Relaxed structures: NaLiSbNbS6

A uniaxial stress strained NaLiSbNbS6 along [0001]. Positive strain is tensile. Indices refer to the conventional cell of the ordered crystal (R3). The atoms and the rest of the lattice relaxed, so that the only stress is the imposed one.

NaLiSbNbS6 (R3), +1.5% uniaxial strain along [0001], relaxed in PBE (VASP):
{"group": "R3", "cell": {"a": 6.362, "c": 22.081}, "sites": [["Li", "3a", 0, 0, 0.2104], ["Na", "3a", 0, 0, 0.7027], ["Nb", "3a", 0, 0, 0.5186], ["S", "9b", 0.0154, 0.3023, 0.5997], ["S", "9b", 0.0281, 0.6834, 0.4707], ["Sb", "3a", 0, 0, 0.8809]]}

NaLiSbNbS6 (R3), +3% uniaxial strain along [0001], relaxed in PBE (VASP):
{"group": "R3", "cell": {"a": 6.358, "c": 22.407}, "sites": [["Li", "3a", 0, 0, 0.2104], ["Na", "3a", 0, 0, 0.7025], ["Nb", "3a", 0, 0, 0.5189], ["S", "9b", 0.0157, 0.3019, 0.5989], ["S", "9b", 0.0285, 0.6836, 0.4715], ["Sb", "3a", 0, 0, 0.8807]]}

NaLiSbNbS6 (R3), +4.5% uniaxial strain along [0001], relaxed in PBE (VASP):
{"group": "R3", "cell": {"a": 6.354, "c": 22.734}, "sites": [["Li", "3a", 0, 0, 0.7896], ["Na", "3a", 0, 0, 0.2978], ["Nb", "3a", 0, 0, 0.4808], ["S", "9b", 0.0117, 0.6495, 0.8611], ["S", "9b", 0.0478, 0.3651, 0.0685], ["Sb", "3a", 0, 0, 0.1195]]}

NaLiSbNbS6 (R3), +4.5% uniaxial strain along [0001], other dimensions held, relaxed in PBE (VASP):
{"group": "R3", "cell": {"a": 6.367, "c": 22.734}, "sites": [["Li", "3a", 0, 0, 0.2105], ["Na", "3a", 0, 0, 0.7021], ["Nb", "3a", 0, 0, 0.5192], ["S", "9b", 0.0167, 0.3017, 0.5981], ["S", "9b", 0.0295, 0.6846, 0.4723], ["Sb", "3a", 0, 0, 0.8805]]}
